Gd3Ag4Ge (I4/mcm)

The starting structure is that of La3In4Ge (I4/mcm), with La replaced by Gd, and In replaced by Ag.

Method
VASP relaxed the atoms and the lattice in PBE+U, with PBE PAW potentials (Ge_d, Ag, Gd), a 520 eV cutoff, Gaussian smearing of 0.1 eV, U = 6 eV on Gd f and 5×5×5 k-points along the computed cell's own vectors. The spins are collinear and spin–orbit coupling is left out, so no moment has an orbital part. An atom's moment is the part within a sphere round it, so the atoms' moments needn't add up to the cell's. In a test, a search of spin orders like the one below ended with antiparallel spins for three in four known antiferromagnets, and with parallel ones for seven in eight ferromagnets.

Computing times, on virtual CPUs of a shared Intel Xeon server
Method | k-points | Work | Runs | Total CPU time
PBE+U (VASP) | 5×5×5 | 1 cell of 16 atoms, relaxed | 5 | 16 h
A total includes any relaxation, mostly from another method's geometry, and further runs for band edges, spin states, other properties or references, whose cells and meshes can differ.

A machine-learned potential finds that the relaxed structure, once disturbed, distorts and gains about 7 meV per atom or more. The PBE+U formation energy is against the pure elements, each relaxed by the same method, and has no fitted corrections. In a test on known compounds, such values lay typically 0.05 eV per atom from measured enthalpies, and over 0.18 in one case of ten. It doesn't show whether the crystal is stable against other compounds.

Structure
The crystal is tetragonal, I4/mcm (No. 140), with a = 8.039 Å, c = 11.793 Å. These and the sites are of the conventional cell, and the computed one has 16 atoms.

Element | Site | Position | Spin moment in PBE+U (μB)
Ge | 4c | 0, 0, 0 | −0.04
Ag | 16l | 0.3595, 0.1405, 0.1798 | 0.01
Gd | 4a | 0, 0, 1/4 | 6.94
Gd | 8h | 0.1698, 0.3302, 0 | 6.97

Results
Net spin moment of the 16-atom cell: PBE+U gives 44.33 μB
Formation energy: PBE+U gives −0.332 eV/atom
Volume: PBE+U gives 23.82 Å³ per atom

In PBE+U the state given has parallel spins, and no gap or one of under 0.1 eV. Its spins started with sizes of 7 μB on Gd. The crystal was first relaxed from a start with parallel spins, and two other patterns of signs were then tried at that geometry. The first state is the one given. The nearest other had antiparallel spins that don't cancel, with a net moment of 29.91 μB for this cell, and lay within 1 meV per atom of Gd of it, above or below. So small a difference leaves the true order open. The relaxation kept the symmetry of the atoms and their starting spins. Any distortions of under 0.02 Å were then averaged out.